Relaxed structures: Ga7AlN6P2

One point defect at a time was put into Ga7AlN6P2: P vacancy (next to 4 Ga); Al-on-Ga antisite (site 5 of 5). The perfect cell has 32 atoms. Its lattice was held, and the atoms relaxed.

A neutral P vacancy (next to 4 Ga) in Ga7AlN6P2 (Pm), 32-atom cell, relaxed in r2SCAN:
31
Lattice="5.4226 0 -5.7951 -5.49 0 -5.8584 -5.4563 6.6605 -0.0316" pbc="T T T"
Ga 0.092 0 -10.697
P -2.11 3.126 -10.706
N -4.864 5.01 -9.669
Ga -2.831 1.273 -9.565
Ga -2.909 4.913 -9.534
N -7.56 4.978 -7.769
Ga -5.554 4.982 -7.775
N -2.104 1.682 -7.737
Ga -0.098 1.679 -7.744
N -2.127 4.962 -7.731
Ga -2.869 0 -6.979
Ga 2.664 0 -6.964
Al -2.853 3.306 -7.041
N -4.775 3.318 -6.914
N 0.681 3.342 -6.883
N 0.69 0 -6.818
P -2.08 0 -4.863
Ga -5.228 3.346 -4.893
Ga 0.229 3.315 -4.861
P -2.076 3.535 -4.879
Ga 0.195 0 -4.844
N -4.778 5.008 -3.865
N -4.831 1.65 -3.842
N 0.678 1.653 -3.833
Ga -2.875 1.748 -3.707
Ga -2.798 5.387 -3.738
Ga -0.062 1.678 -1.964
Ga -5.518 4.983 -1.996
N -2.093 1.698 -1.904
Al -2.819 3.354 -1.214
N 0.603 0 -1.043

A neutral P vacancy (next to 4 Ga) in Ga7AlN6P2 (Pm), 32-atom cell, relaxed in PBEsol:
31
Lattice="5.4132 0 -5.7853 -5.4889 0 -5.8563 -5.451 6.6554 -0.0355" pbc="T T T"
Ga 0.096 0 -10.682
P -2.113 3.131 -10.699
N -4.872 5.006 -9.662
Ga -2.829 1.27 -9.569
Ga -2.915 4.912 -9.516
N -7.558 4.982 -7.774
Ga -5.557 4.98 -7.768
N -2.107 1.674 -7.739
Ga -0.106 1.675 -7.733
N -2.127 4.962 -7.715
Ga -2.879 0 -6.979
Al -2.857 3.299 -7.042
Ga 2.655 0 -6.936
N -4.781 3.316 -6.912
N 0.67 3.34 -6.876
N 0.679 0 -6.811
P -2.083 0 -4.863
Ga -5.216 3.346 -4.893
Ga 0.235 3.309 -4.858
P -2.075 3.524 -4.878
Ga 0.193 0 -4.839
N -4.772 5.005 -3.865
N -4.834 1.649 -3.841
N 0.679 1.65 -3.829
Ga -2.877 1.743 -3.696
Ga -2.791 5.385 -3.748
Ga -0.066 1.676 -1.961
Ga -5.517 4.98 -1.997
N -2.089 1.693 -1.895
Al -2.819 3.357 -1.222
N 0.594 0 -1.037

A neutral Al-on-Ga antisite (site 5 of 5) in Ga7AlN6P2 (Pm), 32-atom cell, relaxed in r2SCAN:
32
Lattice="5.4226 0 -5.7951 -5.49 0 -5.8584 -5.4563 6.6605 -0.0316" pbc="T T T"
P -2.031 3.33 -10.755
Ga 0.2 0.006 -10.671
N -4.824 4.993 -9.66
Ga -2.882 1.687 -9.531
Ga -2.882 4.973 -9.531
Ga -0.119 1.679 -7.775
N -7.597 4.957 -7.774
Ga -5.575 4.985 -7.787
N -2.14 1.703 -7.747
N -2.14 4.958 -7.747
Ga -2.864 0.002 -6.996
Al -2.872 3.33 -7.04
Ga -2.864 6.659 -6.996
N 0.608 0.004 -6.871
N -4.789 3.33 -6.862
N 0.668 3.33 -6.879
P -2.044 0.002 -4.889
Al -5.147 3.33 -4.891
P -2.04 3.33 -4.929
Ga 0.242 3.33 -4.859
Ga -5.222 6.655 -4.876
P -2.044 6.659 -4.889
N -4.797 1.704 -3.863
N -4.797 4.956 -3.863
N 0.666 1.667 -3.801
Ga -2.854 1.676 -3.692
Ga -2.854 4.985 -3.692
Ga -5.542 4.982 -1.98
N -2.107 1.703 -1.915
Ga -0.085 1.676 -1.929
Al -2.836 3.33 -1.195
N -4.815 6.657 -1.075

A neutral Al-on-Ga antisite (site 5 of 5) in Ga7AlN6P2 (Pm), 32-atom cell, relaxed in PBEsol:
32
Lattice="5.4132 0 -5.7853 -5.4889 0 -5.8563 -5.451 6.6554 -0.0355" pbc="T T T"
P -2.027 3.328 -10.75
Ga 0.203 0.005 -10.661
N -4.83 4.989 -9.654
Ga -2.889 1.687 -9.52
Ga -2.889 4.968 -9.52
Ga -0.128 1.676 -7.765
N -7.593 4.957 -7.767
Ga -5.579 4.981 -7.781
N -2.141 1.697 -7.738
N -2.141 4.958 -7.738
Ga -2.871 0.002 -6.994
Al -2.879 3.328 -7.043
Ga -2.871 6.653 -6.994
N 0.6 0.003 -6.863
N -4.796 3.328 -6.866
N 0.654 3.328 -6.872
P -2.041 0.001 -4.89
Al -5.127 3.328 -4.891
P -2.043 3.328 -4.93
Ga 0.245 3.328 -4.855
Ga -5.21 6.65 -4.876
P -2.041 6.654 -4.89
N -4.797 1.699 -3.859
N -4.797 4.957 -3.859
N 0.659 1.667 -3.797
Ga -2.856 1.672 -3.684
Ga -2.856 4.983 -3.684
Ga -5.541 4.98 -1.98
N -2.104 1.698 -1.91
Ga -0.09 1.674 -1.925
Al -2.839 3.328 -1.199
N -4.814 6.652 -1.078
